Relaxed structures: GeSb2SeTe3

Sheets with different numbers of (0001) layers were taken from layered GeSb2SeTe3, stacked as in the bulk. Indices refer to the conventional cell of the ordered crystal (R3m). Each sheet stands free in vacuum, and its atoms and in-plane lattice relaxed.

GeSb2SeTe3 (R3m), relaxed in LDA (SIESTA):
{"group": "R3m", "cell": {"a": 4.191, "c": 39.661}, "sites": [["Ge", "3a", 0, 0, 0.5708], ["Sb", "3a", 0, 0, 0.0011], ["Sb", "3a", 0, 0, 0.4241], ["Se", "3a", 0, 0, 0.7117], ["Te", "3a", 0, 0, 0.1344], ["Te", "3a", 0, 0, 0.29], ["Te", "3a", 0, 0, 0.8679]]}

A sheet of GeSb2SeTe3 (R3m), 1 layer, relaxed in LDA (SIESTA):
7
Lattice="4.1429 0 0 -2.0715 3.5879 0 0 0 23.7529" pbc="T T F"
Te 0 0 6.55
Ge 2.071 1.196 7.989
Te 0 2.392 10.107
Sb 0 0 11.883
Se 2.071 1.196 13.686
Sb 0 2.392 15.487
Te 0 0 17.239
